Computed properties of Zr2InC (R-3m)

The starting structure is a calculated one from the Alexandria database (agm003616314).

How was it computed?
The geometry is from r2SCAN (our DFT code, 500 eV cutoff) under symmetry constraints. Values from PBEsol (our DFT code) follow a separate relaxation.

Computing times, on virtual CPUs of a shared AMD EPYC server
Method | k-points | One run
r2SCAN (our DFT code) | 12×12×12 | 47 s on 1 CPU
PBEsol (our DFT code) | 12×12×12 | 22 s on 1 CPU
r2SCAN+rVV10 (VASP) | 12×12×12 | not given
TM (VASP) | 12×12×12 | not given
HSE06 (our DFT code) | 10×10×10 | 43 s on 6 CPUs
RPA@r2SCAN (VASP) | n/a | not given
One run is the wall time to compute the 4-atom cell from scratch, at fixed geometry with those k-points, plus any analysis of its bands, orbitals and charges, which differs between methods. The RPA's time for a cell covers about twenty starts of its program, on the primitive cell and several k-meshes, which count as one run.

The formation energy's elemental references include diamond-cubic C. The plasma energy is the unscreened one, from the bands' slopes on the Fermi surface, which was sampled on a fine grid of its own, and not on the k-mesh. It is not the plasmon's energy, which is shifted by transitions between bands. Among metals that have been measured, Drude fits to optical data mostly come within 10% of such values for simple and noble metals. They are up to about 40% lower for transition metals and their compounds, and lower still for strongly correlated ones. The mean over directions is a root mean square, and can be far from the value in any one direction: here the values in the basal plane and along c differ by a factor of up to 2.0. The resistivity is only the part that phonons cause in a perfect, ordered crystal, by the Boltzmann equation with harmonic phonons and no thermal expansion. In tests, half of 74 compounds measured 1.1 to 2 times r2SCAN's value, or 1.2 to 2.1 times PBEsol's, in part from their defects. A quarter measured more, carbides often several times as much, and a few about a third less than was computed. The mean over directions is the inverse of the mean conductivity, and is near a polycrystal's value.

Where are the atoms?
The crystal is trigonal (R-3m). Its primitive cell in POSCAR format:
Zr2InC
1.0
-3.3599 0 0
1.68 -2.9098 0
1.68 0.9699 7.5099
C Zr In
1 2 1
Direct
0 0.5 0.5
0.4435 0.2217 0.6652
0.5565 0.7783 0.3348
0 0 0

What does the calculation predict?
Property | r2SCAN | PBEsol
Formation energy (eV/atom) | −0.846 | −0.770
Volume per atom (Å³) | 18.36 | 17.86
Resistivity from phonons at 300 K (mean over directions), in μΩ cm | 15.7 | 15.7
Drude plasma energy (mean over directions), in eV | 3.98 | 3.86

It has no band gap in r2SCAN, and the states at the Fermi level are mainly Zr d. It has none in HSE06 either.

What has been measured?
A sample of this composition has been made, with a cell that fits P63/mmc (quoted by Manoun et al., 2009).

What is known of its stability?
At 0 K, r2SCAN finds no imaginary vibration in a supercell of 500 atoms. The RPA's numerical error is about 5 meV per atom in a crystal with a clear gap and 15 in one without, or at times three times that, so it doesn't resolve smaller differences. In RPA@r2SCAN (VASP), at the r2SCAN geometry, this crystal's formation energy from the elements is −0.793 eV/atom.